Monoclinic Sb4S3SeTe2 from first principles

The starting structure is that of Sb2Te3 (R-3m), with 1/2 of the Te replaced by S and 1/6 of the Te replaced by Se in one ordered arrangement.

We optimised the atoms and lattice with plane-wave PBE+D3(BJ), keeping the symmetry. We then ran r2SCAN+D4 on the result. For comparison we relaxed it with the machine-learned potential PET-OMat-S+D3(BJ).

Computing times, on virtual CPUs of a shared Intel Xeon (Granite Rapids) server
Method | k-points | One run
PBE+D3(BJ) | 4×6×3 | 74 s on 2 CPUs
r2SCAN+D4 | 4×6×3 | 1.7 min on 1 CPU
PET-OMat-S+D3(BJ) | n/a | under 1 s on 1 CPU
One run is the wall time to compute the 10-atom cell from scratch, at fixed geometry with those k-points, plus any analysis of its bands, orbitals and charges, which differs between methods.

Spin-orbit coupling is left out of the properties listed below, though the crystal holds Te. The formation energy's elemental references include the S8 molecule.

{"space_group": "Pm (No. 6)", "abc_angstrom": [6.98, 4.039, 9.715], "angles": [90, 103.29, 90], "sites": [["S", "1a", 0.7855, 0, 0.3584], ["S", "1a", 0.2208, 0, 0.6419], ["S", "1b", 0.5052, 0.5, 0.0112], ["Se", "1b", 0.2834, 0.5, 0.3591], ["Sb", "1a", 0.5829, 0, 0.809], ["Sb", "1a", 0.4113, 0, 0.199], ["Sb", "1b", 0.116, 0.5, 0.7914], ["Sb", "1b", 0.8884, 0.5, 0.208], ["Te", "1a", 0.0016, 0, 0.9994], ["Te", "1b", 0.7048, 0.5, 0.6227]]}

Property | Method and value
Band gap (eV) | PBE+D3(BJ) gives 0.20, r2SCAN+D4 gives 0.35
Formation energy (eV/atom) | PBE+D3(BJ) gives −0.233, PET-OMat-S+D3(BJ) gives −0.232
Volume per atom (Å³) | PBE+D3(BJ) gives 26.65, PET-OMat-S+D3(BJ) gives 26.95
Bulk modulus (GPa) | PET-OMat-S+D3(BJ) gives 33

The PBE+D3(BJ) gap is so narrow that the bands may be crossed or inverted.

At 0 K, PET-OMat-S+D3(BJ) finds a vibration that is very soft or unstable.